Relaxed structures: W2Cr

In W2Cr, every W atom was replaced by Mo or Re. Each began in the structure of W2Cr, and the atoms and the lattice relaxed within its symmetry.

Mo2Cr (P-3m1), unstable to distortion according to a learned potential, relaxed in PBE (GPAW):
{"group": "P-3m1", "cell": {"a": 2.914, "c": 6.051}, "sites": [["Cr", "1b", 0, 0, 0.5], ["Mo", "2d", "1/3", "2/3", 0.8189]]}
